Crystal record: Na2MgHgF6 (R3)

The starting structure is a calculated one from the Alexandria database (agm004957314).

Method
The geometry is from r2SCAN (our DFT code, 500 eV cutoff) under symmetry constraints. Single-point runs followed with G0W0@PBE (ABINIT). Values from PBEsol (our DFT code) follow a separate relaxation.

Computing times, on virtual CPUs of a shared AMD EPYC server
Method | k-points | One run
r2SCAN (our DFT code) | 5×5×5 | 29 s on 1 CPU
PBEsol (our DFT code) | 5×5×5 | 28 s on 1 CPU
revTPSS (VASP) | 5×5×5 | not given
HSEsol (our DFT code) | 3×3×3 | 33 s on 1 CPU
HSE06 (our DFT code) | 3×3×3 | 37 s on 1 CPU
G0W0@PBE (ABINIT) | 2×2×2 | not given
evGW0@r2SCAN (VASP) | 2×2×2 | not given
G0W0+BSE (VASP) | 5×5×5 | not given
One run is the wall time to compute the 10-atom cell from scratch, at fixed geometry with those k-points, plus any analysis of its bands, orbitals and charges, which differs between methods. The time of a method with +BSE in its name includes its semilocal bands and screening, but not the run whose gap it borrows.

The G0W0@PBE gap is rough, as its k-mesh is coarse. Spin-orbit coupling is left out of the properties listed below, though the crystal holds Hg.

Structure
The crystal is trigonal (R3). Its primitive cell in extended XYZ format, in Å:
10
Lattice="-1.6217 -4.8439 -2.809 3.2435 -4.8439 0 -1.6217 -4.8439 2.809" pbc="T T T"
F 1.866 -8.119 1.031
F -0.04 -8.119 -2.131
F -1.826 -8.119 1.1
F 0.054 -5.554 1.548
F 1.314 -5.554 -0.821
F -1.368 -5.554 -0.727
Na 0 -14.513 0
Na 0 -7.353 0
Mg 0 -4.256 0
Hg 0 -11.41 0

Na has 6 F at 2.22 to 2.37 Å; Mg has 6 F at 1.98 to 2.02 Å; Hg has 6 F at 2.25 to 2.37 Å.

Properties
Property | r2SCAN | G0W0@PBE | PBEsol
Band gap (eV) | 3.63 | 6.04 | 2.97
Formation energy (eV/atom) | −2.799 | n/a | −2.561
Volume per atom (Å³) | 13.24 | n/a | 13.41
Mean static permittivity | 6.3 | n/a | 6.9
Bulk modulus (GPa) | n/a | n/a | 60
Harmonic-mean electron mass (m_e) | 0.672 | n/a | 0.631

In r2SCAN the gap is indirect; the valence edge is mainly F p and Hg d. The self-consistent evGW0@r2SCAN in the program VASP gives a band gap of 7.10 eV. AK13 in the program VASP disagrees on the harmonic-mean electron mass, giving 1.326 m_e. Excitons were added by the Bethe-Salpeter equation (G0W0+BSE, in VASP), on PBEsol bands moved rigidly to the gap of G0W0@PBE. In tests, such excitons' binding energies lay up to 35% above those of published calculations. The ions are held still. In a polar crystal their screening weakens the real binding, at times severalfold if it is well under 1 eV. The equation's k-mesh and limited bands can put its refractive index 5% off, or 10% near the absorption edge. Too narrow a borrowed gap puts the excitons too low by as much, and an index too high. In G0W0+BSE, the lowest direct exciton's binding energy is 1.80 eV, the lowest bright exciton's energy is 4.97 eV and the mean refractive index at 589 nm is 1.52. The binding energy counts from the smallest direct gap, and that exciton is dark or weak.

Stability
At 0 K, r2SCAN finds no imaginary vibration at the zone centre.